Relaxed structures: CdIn2SeTe3

In CdIn2SeTe3, one In atom in 10 (site 1 of 2) was replaced by Al or Zr. All runs used one cell of 35 atoms, in which the atoms and the lattice relaxed.

CdIn2SeTe3 (P1), relaxed in r2SCAN+D3(BJ)-ATM (our DFT code):
35
Lattice="9.2869 -3.0677 -6.1585 -3.0382 -9.3257 -6.1397 2.8816 9.3851 -6.124" pbc="T T T"
In 6.049 -2.916 -15.275
Te 7.853 -4.638 -13.973
Te 7.756 1.595 -13.963
Se 4.452 -1.373 -13.875
Cd 6.151 -6.169 -12.297
In 3.098 -2.948 -12.277
Cd 6.054 0.064 -12.287
In 9.212 3.298 -12.281
Te 4.89 -10.617 -10.581
Te 7.652 -7.845 -10.572
Te 4.793 -4.384 -10.57
Te 7.555 -1.612 -10.562
Te 4.696 1.848 -10.56
Te 7.458 4.621 -10.552
Te 1.344 -1.625 -10.548
In 3.07 -6.069 -9.141
In 2.973 0.164 -9.131
In 9.184 0.177 -9.146
Te -1.336 -7.803 -7.824
Se 7.685 -4.512 -7.755
Te 4.778 -1.557 -7.828
Te 4.681 4.675 -7.818
Se 1.474 -4.525 -7.741
Se 1.376 1.708 -7.73
Se 7.588 1.72 -7.745
Cd 3.076 -3.089 -6.153
In 0.12 -6.1 -6.143
In 0.023 0.133 -6.133
In 6.234 0.145 -6.147
Cd 2.979 3.144 -6.143
Te 1.717 -1.304 -4.426
Te 4.479 1.468 -4.418
Te 1.62 4.929 -4.416
In -0.006 -2.988 -2.997
Cd 0 -0.008 -0.009

CdIn2SeTe3 (P1), relaxed in B1WC (VASP):
35
Lattice="9.1273 -3.0111 -6.0975 -2.9895 -9.1658 -6.0781 2.8381 9.2207 -6.0588" pbc="T T T"
In 5.945 -2.867 -15.124
Te 7.745 -4.585 -13.853
Se 4.351 -1.317 -13.757
Te 7.652 1.538 -13.842
Cd 6.046 -6.062 -12.17
In 3.047 -2.896 -12.152
Cd 5.954 0.062 -12.159
In 9.059 3.243 -12.156
Te 4.836 -10.406 -10.451
Te 7.488 -7.739 -10.441
Te 4.743 -4.282 -10.439
Te 1.291 -1.631 -10.414
Te 7.396 -1.615 -10.429
Te 4.651 1.841 -10.428
Te 7.303 4.509 -10.418
In 3.015 -5.964 -9.053
In 9.027 0.175 -9.057
In 2.922 0.16 -9.042
Te -1.29 -7.698 -7.768
Te 4.722 -1.559 -7.771
Te 4.63 4.565 -7.76
Se 1.421 -4.414 -7.687
Se 7.525 -4.398 -7.702
Se 1.329 1.71 -7.675
Se 7.433 1.726 -7.691
In 0.117 -5.993 -6.081
Cd 3.024 -3.035 -6.088
In 0.024 0.131 -6.07
In 6.129 0.146 -6.085
Cd 2.931 3.089 -6.077
Te 1.721 -1.256 -4.357
Te 4.373 1.412 -4.347
Te 1.628 4.868 -4.346
In -0.008 -2.937 -2.971
Cd 0.001 -0.008 -0.006

CdIn2SeTe3 (P1), relaxed in HSE06 (VASP):
35
Lattice="9.3435 -3.0986 -6.1606 -3.0522 -9.3841 -6.1527 2.8707 9.4698 -6.1643" pbc="T T T"
In 6.068 -2.927 -15.323
Te 7.873 -4.637 -14.01
Te 7.763 1.647 -14.014
Se 4.486 -1.398 -13.896
Cd 6.191 -6.197 -12.321
In 3.096 -2.959 -12.316
Cd 6.081 0.087 -12.324
In 9.239 3.326 -12.321
Te 4.892 -10.699 -10.609
Te 7.71 -7.883 -10.603
Te 4.782 -4.415 -10.612
Te 1.348 -1.599 -10.603
Te 7.6 -1.599 -10.606
Te 4.672 1.87 -10.615
Te 7.49 4.686 -10.609
In 3.087 -6.112 -9.162
In 2.977 0.172 -9.165
In 9.23 0.173 -9.167
Te 4.783 -1.538 -7.852
Te 4.673 4.746 -7.855
Te -1.36 -7.823 -7.847
Se 1.505 -4.584 -7.735
Se 7.758 -4.583 -7.738
Se 1.395 1.701 -7.738
Se 7.648 1.701 -7.741
Cd -3.042 -9.383 -6.157
In 0.115 -6.144 -6.154
Cd 3.101 -3.098 -6.163
In 0.005 0.14 -6.157
In 6.258 0.141 -6.16
Cd 2.991 3.186 -6.166
Te 1.691 -1.316 -4.454
Te 1.581 4.969 -4.457
Te 4.51 1.5 -4.448
In -0.003 -3.013 -3.004

Al substituting for In (site 1 of 2) in CdIn2SeTe3 (P1), 1 in 10, relaxed in r2SCAN (our DFT code):
35
Lattice="9.3103 -3.0824 -6.1643 -3.0479 -9.3535 -6.157 2.8744 9.423 -6.1481" pbc="T T T"
In 6.051 -2.924 -15.32
Te 7.844 -4.635 -13.982
Te 7.786 1.598 -14.017
Se 4.474 -1.39 -13.882
Cd 6.157 -6.211 -12.308
In 3.106 -2.97 -12.296
Cd 6.075 0.096 -12.313
In 9.233 3.317 -12.33
Te 4.566 1.914 -10.72
Te 4.884 -10.669 -10.637
Te 4.772 -4.437 -10.567
Te 1.336 -1.628 -10.583
Te 7.574 -1.574 -10.562
Te 7.47 4.657 -10.613
In 2.935 0.209 -9.184
In 3.047 -6.131 -9.131
In 9.226 0.201 -9.137
Te 4.725 -1.53 -7.868
Se 7.753 -4.56 -7.785
Se 7.59 1.727 -7.755
Te 4.701 4.679 -7.835
Te -1.291 -7.701 -7.741
Se 1.355 1.731 -7.737
Se 1.425 -4.67 -7.632
Al 0.133 -6.108 -6.183
Cd 3.047 -3.082 -6.159
In 6.226 0.137 -6.172
Cd 2.98 3.162 -6.155
In -0.001 0.15 -6.135
Te -1.513 -4.837 -4.557
Te 1.707 -1.286 -4.426
Te 4.471 1.462 -4.432
Te 1.614 4.964 -4.442
In 0.025 -3.041 -3.026
Cd 0.035 -0.015 -0.025

Al substituting for In (site 1 of 2) in CdIn2SeTe3 (P1), 1 in 10, relaxed in PBEsol (our DFT code):
35
Lattice="9.1496 -3.0253 -6.0952 -2.9968 -9.1893 -6.0857 2.8322 9.2504 -6.0692" pbc="T T T"
In 5.95 -2.875 -15.143
Te 7.752 -4.603 -13.852
Te 7.7 1.511 -13.88
Se 4.359 -1.315 -13.754
Cd 6.051 -6.1 -12.169
Cd 5.976 0.085 -12.171
In 9.08 3.256 -12.182
In 3.056 -2.919 -12.148
Te 4.551 1.911 -10.557
Te 4.854 -10.439 -10.482
Te 4.755 -4.321 -10.413
Te 1.263 -1.649 -10.418
Te 7.389 -1.594 -10.402
Te 7.296 4.523 -10.444
In 2.884 0.202 -9.077
In 3.004 -6.022 -9.03
In 9.061 0.199 -9.036
Te 4.68 -1.554 -7.805
Te 4.665 4.539 -7.769
Te -1.238 -7.617 -7.682
Se 7.581 -4.423 -7.732
Se 1.295 1.754 -7.675
Se 7.42 1.754 -7.698
Se 1.367 -4.531 -7.583
Al 0.131 -5.998 -6.111
Cd 2.997 -3.031 -6.083
In 0.002 0.147 -6.058
In 6.118 0.139 -6.097
Cd 2.933 3.101 -6.076
Cd 2.861 9.232 -6.09
Te -1.54 -4.795 -4.468
Te 1.645 4.909 -4.352
Te 1.736 -1.227 -4.341
Te 4.345 1.392 -4.339
In 0.027 -2.987 -2.993

Al substituting for In (site 1 of 2) in CdIn2SeTe3 (P1), 1 in 10, relaxed in r2SCAN+D3(BJ)-ATM (our DFT code):
35
Lattice="9.2445 -3.0546 -6.1381 -3.0305 -9.2925 -6.1253 2.8699 9.3492 -6.1037" pbc="T T T"
In 6.016 -2.907 -15.235
Te 7.808 -4.62 -13.911
Te 7.759 1.567 -13.943
Se 4.434 -1.368 -13.817
In 9.184 3.293 -12.26
Cd 6.11 -6.173 -12.247
In 3.093 -2.953 -12.226
Cd 6.042 0.088 -12.246
Te 4.865 -10.585 -10.574
Te 4.568 1.906 -10.645
Te 4.763 -4.399 -10.499
Te 1.322 -1.643 -10.504
Te 7.515 -1.58 -10.493
Te 7.42 4.605 -10.538
In 3.026 -6.085 -9.084
In 2.921 0.207 -9.135
In 9.165 0.202 -9.09
Se 7.68 -4.505 -7.766
Te 4.708 -1.534 -7.831
Te 4.693 4.627 -7.792
Te -1.269 -7.67 -7.703
Se 1.337 1.732 -7.707
Se 7.524 1.733 -7.731
Se 1.397 -4.619 -7.606
Al 0.133 -6.066 -6.151
Cd 3.023 -3.061 -6.129
In 0.008 0.146 -6.098
In 6.188 0.139 -6.14
Cd 2.964 3.132 -6.119
Cd 2.9 9.328 -6.131
Te -1.517 -4.826 -4.52
Te 1.717 -1.267 -4.387
Te 4.435 1.437 -4.394
Te 1.631 4.933 -4.398
In 0.021 -3.02 -3.014

Al substituting for In (site 1 of 2) in CdIn2SeTe3 (P1), 1 in 10, relaxed in B1WC (VASP):
35
Lattice="9.0956 -3.0021 -6.08 -2.9835 -9.1387 -6.0672 2.826 9.1938 -6.0453" pbc="T T T"
In 5.918 -2.859 -15.095
Te 7.708 -4.569 -13.804
Te 7.661 1.513 -13.832
Se 4.336 -1.314 -13.713
Cd 6.012 -6.067 -12.134
In 3.045 -2.901 -12.11
Cd 5.945 0.084 -12.133
In 9.037 3.241 -12.143
Te 4.527 1.895 -10.519
Te 4.817 -10.382 -10.448
Te 4.72 -4.298 -10.38
Te 1.274 -1.643 -10.381
Te 7.361 -1.585 -10.373
Te 7.273 4.497 -10.41
In 2.982 -5.982 -9.003
In 2.875 0.201 -9.047
In 9.01 0.199 -9.011
Te 4.656 -1.537 -7.774
Te -1.234 -7.571 -7.656
Se 7.531 -4.397 -7.712
Se 1.292 1.733 -7.653
Se 7.377 1.737 -7.68
Te 4.642 4.524 -7.738
Se 1.355 -4.509 -7.562
Al 0.13 -5.963 -6.094
Cd 2.977 -3.013 -6.067
In 6.091 0.14 -6.079
Cd 2.919 3.08 -6.056
Cd 2.855 9.174 -6.066
In 0.009 0.144 -6.039
Te -1.525 -4.769 -4.451
Te 1.719 -1.223 -4.323
Te 4.337 1.386 -4.327
Te 1.633 4.874 -4.333
In 0.02 -2.967 -2.984

Al substituting for In (site 1 of 2) in CdIn2SeTe3 (P1), 1 in 10, relaxed in HSE06 (VASP):
35
Lattice="9.2955 -3.0841 -6.1408 -3.0421 -9.3433 -6.1398 2.856 9.4257 -6.1444" pbc="T T T"
In 6.031 -2.917 -15.284
Te 7.825 -4.62 -13.952
Te 7.758 1.612 -13.992
Se 4.462 -1.393 -13.842
Cd 6.15 -6.198 -12.268
In 3.087 -2.964 -12.265
Cd 6.058 0.109 -12.281
In 9.203 3.318 -12.302
Te 4.539 1.927 -10.698
Te 4.864 -10.657 -10.603
Te 1.322 -1.614 -10.564
Te 7.446 4.664 -10.594
Te 4.747 -4.427 -10.539
Te 7.558 -1.566 -10.535
In 2.921 0.215 -9.169
In 3.039 -6.13 -9.106
In 9.209 0.2 -9.112
Te 4.712 -1.517 -7.859
Se 7.747 -4.573 -7.753
Te 4.685 4.689 -7.83
Te -1.29 -7.685 -7.73
Se 1.35 1.727 -7.718
Se 7.581 1.715 -7.724
Se 1.426 -4.673 -7.609
Cd -3.005 -9.351 -6.163
Al 0.129 -6.104 -6.165
In 6.207 0.133 -6.154
Cd 3.046 -3.073 -6.144
In -0.01 0.154 -6.124
Cd 2.972 3.172 -6.142
Te -1.51 -4.83 -4.544
Te 1.693 -1.279 -4.419
Te 4.458 1.463 -4.423
Te 1.594 4.973 -4.439
In 0.03 -3.041 -3.02

Zr substituting for In (site 1 of 2) in CdIn2SeTe3 (P1), 1 in 10, spin-polarized, relaxed in r2SCAN (our DFT code):
35
Lattice="9.3414 -3.0821 -6.2374 -3.0586 -9.3762 -6.219 2.8904 9.4557 -6.228" pbc="T T T"
In 6.074 -2.912 -15.496
Te 7.888 -4.631 -14.182
Te 7.825 1.633 -14.165
Se 4.477 -1.38 -14.07
Cd 6.164 -6.194 -12.536
In 3.116 -2.957 -12.462
Cd 6.101 0.096 -12.517
Cd -0.16 0.057 -12.393
In 9.251 3.346 -12.447
Te 4.844 -4.407 -10.775
Te 7.554 -1.591 -10.762
Te 4.897 -10.668 -10.712
Te 1.356 -1.646 -10.71
Te 4.629 1.81 -10.749
Te 7.493 4.671 -10.7
In 3.161 -6.12 -9.327
In 9.176 0.178 -9.286
In 2.977 0.115 -9.216
Te -1.412 -7.769 -7.866
Te 4.798 -1.596 -7.897
Te 4.671 4.741 -7.921
Se 1.586 -4.59 -7.84
Se 7.734 -4.51 -7.791
Se 1.4 1.691 -7.81
Se 7.592 1.722 -7.842
Zr 0.188 -6.098 -6.266
Cd 3.098 -3.063 -6.164
In -0.004 0.139 -6.219
In 6.26 0.134 -6.227
Cd 2.987 3.179 -6.229
Te -1.565 -4.731 -4.568
Te 1.694 -1.278 -4.48
Te 4.518 1.502 -4.502
Te 1.575 4.942 -4.5
In -0.023 -2.964 -2.998

Zr substituting for In (site 1 of 2) in CdIn2SeTe3 (P1), 1 in 10, spin-polarized, relaxed in PBEsol (our DFT code) (doubtful):
35
Lattice="9.147 -3.0007 -6.1953 -3.0086 -9.1815 -6.1713 2.8617 9.2356 -6.1536" pbc="T T T"
Cd 8.957 -3.002 -18.452
In 5.965 -2.863 -15.364
Te 7.795 -4.593 -14.086
Te 7.78 1.485 -14.057
Se 4.345 -1.306 -13.983
Cd 6.029 -6.043 -12.439
In 3.077 -2.921 -12.35
Cd 6.001 0.063 -12.423
In 9.088 3.273 -12.338
Te 7.587 -7.694 -10.707
Te 4.581 1.813 -10.669
Te 4.846 -10.383 -10.601
Te 4.834 -4.266 -10.622
Te 1.273 -1.706 -10.582
Te 7.334 -1.617 -10.604
Te 7.31 4.5 -10.558
In 3.111 -6.041 -9.266
In 8.969 0.244 -9.239
In 2.88 0.109 -9.129
Te 4.753 -1.616 -7.88
Te 4.673 4.526 -7.871
Te -1.379 -7.653 -7.799
Se 1.526 -4.452 -7.767
Se 7.513 -4.342 -7.802
Se 1.311 1.748 -7.777
Se 7.366 1.785 -7.797
Zr 0.156 -5.965 -6.255
In 6.119 0.142 -6.173
In -0.003 0.151 -6.158
Cd 2.938 3.097 -6.158
Cd 3.06 -2.973 -6.094
Te 1.747 -1.17 -4.408
Te 4.342 1.386 -4.405
Te 1.659 4.897 -4.406
In 0.032 -2.891 -2.963

Zr substituting for In (site 1 of 2) in CdIn2SeTe3 (P1), 1 in 10, spin-polarized, relaxed in r2SCAN+D3(BJ)-ATM (our DFT code):
35
Lattice="9.2619 -3.0524 -6.2153 -3.0361 -9.3121 -6.1891 2.8835 9.3787 -6.1865" pbc="T T T"
In 6.032 -2.893 -15.42
Te 7.845 -4.613 -14.12
Te 7.789 1.601 -14.096
Se 4.43 -1.357 -14.013
Cd 6.119 -6.156 -12.48
Cd 6.054 0.093 -12.455
In 3.104 -2.939 -12.396
In 9.187 3.324 -12.381
Cd -0.147 0.046 -12.326
Te 4.875 -10.576 -10.651
Te 4.834 -4.369 -10.709
Te 7.483 -1.592 -10.694
Te 4.622 1.803 -10.673
Te 1.342 -1.657 -10.64
Te 7.429 4.614 -10.626
In 3.135 -6.075 -9.289
In 2.956 0.113 -9.164
In 9.105 0.183 -9.244
Te 4.775 -1.604 -7.863
Te 4.661 4.683 -7.879
Te -1.382 -7.741 -7.843
Se 1.552 -4.529 -7.837
Se 7.647 -4.451 -7.774
Se 1.375 1.695 -7.781
Se 7.517 1.729 -7.82
Zr 0.195 -6.052 -6.244
In 0.004 0.135 -6.181
In 6.213 0.135 -6.199
Cd 2.967 3.149 -6.194
Cd 3.063 -3.05 -6.141
Te -1.559 -4.722 -4.532
Te 4.471 1.472 -4.464
Te 1.594 4.913 -4.455
Te 1.701 -1.263 -4.444
In -0.026 -2.943 -2.98
